Monoclinic Cs2Sn2STe2 from first principles

Cs2Sn2STe2 was built from Cs2Pb2STe2 (C2/m) by replacing Pb by Sn.

How was it computed?
r2SCAN: meta-GGA DFT (VASP), gave the structure
HSE06: hybrid DFT (VASP), relaxed for itself
PBEsol: plane-wave DFT (VASP), relaxed for itself

Computing times, on virtual CPUs of a shared Intel Xeon server
Method | k-points | One run
r2SCAN (VASP) | 5×5×3 | not given
r2SCAN (GPAW) | 5×5×3 | 15 min on 4 CPUs
PBEsol (VASP) | 5×5×3 | not given
HSE06 (VASP) | 3×3×2 | not given
CAM-B3LYP (VASP) | 3×3×2 | not given
One run is the wall time to compute the 7-atom cell from scratch, at fixed geometry with those k-points, plus any analysis of its bands, orbitals and charges, which differs between methods. Semilocal runs correct the energies, forces and stresses of HSE06 (VASP) for a coarse k-mesh, and a single run's time leaves them out.

The cell's proportions changed by 31% as it relaxed. Spin-orbit coupling is left out of the properties listed below, though the crystal holds Te. The formation energy's elemental references include the S8 molecule. The HSE06 k-mesh is coarse, which can put its gap about 0.05 eV off.

Where are the atoms?
The crystal is monoclinic (C2/m). Its primitive cell in extended XYZ format, in Å:
7
Lattice="7.0651 -3.0533 -0.2891 7.0651 3.0533 -0.2891 -4.4346 0 6.9528" pbc="T T T"
S 0 0 0
Te -0.559 0 5.236
Te 10.255 0 1.139
Cs 3.334 0 4.703
Cs 6.362 0 1.672
Sn 2.442 0 0.783
Sn 7.253 0 5.592

What does the calculation predict?
Property | Method and value
Band gap (eV) | r2SCAN gives 0.54, HSE06 gives 0.79, PBEsol gives 0.17
Formation energy (eV/atom) | r2SCAN gives −0.769, HSE06 gives −0.697, PBEsol gives −0.655
Volume per atom (Å³) | r2SCAN gives 41.73, HSE06 gives 42.83, PBEsol gives 39.61
Harmonic-mean electron mass (m_e) | r2SCAN gives 0.637

In r2SCAN the gap is indirect; the valence edge is mainly Te p and Sn s; the conduction edge is mainly Sn p. CAM-B3LYP typically makes a semiconductor's gap 2.5 eV too wide. The hybrid CAM-B3LYP in the program VASP disagrees on the band gap, giving 3.03 eV. AK13 in the program VASP disagrees on the band gap, giving 1.10 eV.

What is known of its stability?
At 0 K, the machine-learned potential MACE-MPA-0+D3(BJ) finds almost no stiffness against one strain.